Relaxed structures: WMo3Se8

One point defect at a time was put into WMo3Se8: Se vacancy (site 1 of 4); Se vacancy (site 3 of 4); Se-on-Mo antisite (site 2 of 3). The perfect cell has 24 atoms. Its lattice was held, and the atoms relaxed.

A neutral Se vacancy (site 1 of 4) in WMo3Se8 (Pmm2), 24-atom cell, relaxed in PBE+D3(BJ) (VASP):
23
Lattice="-6.5583 0 0 3.2791 0 5.68 0 12.7406 0" pbc="T T T"
Se -3.308 4.724 0.929
Se 0.029 4.724 0.929
Se -3.273 8.048 0.949
Se -0.006 8.048 0.949
W -3.28 12.729 0.941
W 0.001 12.729 0.941
Se -4.919 1.671 1.894
Se -1.64 1.669 1.896
Mo -4.919 6.377 1.948
Mo -1.64 6.383 1.893
Se -4.919 11.049 1.901
Se -1.64 11.05 1.896
Se -1.64 4.724 3.82
Se 1.64 4.687 3.786
Se -1.64 8.048 3.78
Mo -1.64 12.729 3.793
Mo 1.64 12.735 3.792
Se -3.277 1.673 4.733
Se -0.002 1.673 4.733
Mo -3.327 6.377 4.705
Mo 0.048 6.377 4.705
Se -3.284 11.048 4.73
Se 0.004 11.048 4.73

A neutral Se vacancy (site 3 of 4) in WMo3Se8 (Pmm2), 24-atom cell, relaxed in PBE+D3(BJ) (VASP):
23
Lattice="-6.5583 0 0 3.2791 0 5.68 0 12.7406 0" pbc="T T T"
Se 0 4.688 0.947
Se -3.279 8.049 0.94
W -3.279 12.729 0.942
W 0 12.734 0.941
Se -3.279 4.725 0.98
Se -4.917 1.671 1.896
Se -1.641 1.671 1.896
Mo -4.967 6.378 1.866
Mo -1.592 6.378 1.866
Se -4.923 11.049 1.893
Se -1.636 11.049 1.893
Se -1.669 4.725 3.77
Se 1.669 4.725 3.77
Se -1.634 8.049 3.79
Se 1.634 8.049 3.79
Mo -1.64 12.728 3.791
Mo 1.64 12.728 3.791
Se -3.279 1.672 4.729
Se 0 1.67 4.731
Mo 0 6.383 4.733
Se -3.279 11.047 4.736
Se 0 11.048 4.731
Mo -3.279 6.378 4.789

A neutral Se-on-Mo antisite (site 2 of 3) in WMo3Se8 (Pmm2), 24-atom cell, spin-polarized, relaxed in PBE+D3(BJ) (VASP):
{"group": "Amm2", "cell": {"a": 12.741, "b": 6.558, "c": 11.36}, "sites": [["Mo", "2a", 0, 0, 0.0771], ["Mo", "2b", 0.5, 0, 0.4145], ["Mo", "2b", 0.5, 0, 0.9139], ["Mo", "4e", 0.5, 0.25, 0.1648], ["Se", "2a", 0, 0, 0.6447], ["Se", "4c", 0.1302, 0, 0.4157], ["Se", "4c", 0.1307, 0, 0.9112], ["Se", "4c", 0.3687, 0, 0.5812], ["Se", "4c", 0.3689, 0, 0.0808], ["Se", "8f", 0.1397, 0.23, 0.1649], ["Se", "8f", 0.3682, 0.2496, 0.3313], ["W", "4d", 0, 0.2395, 0.3286]]}
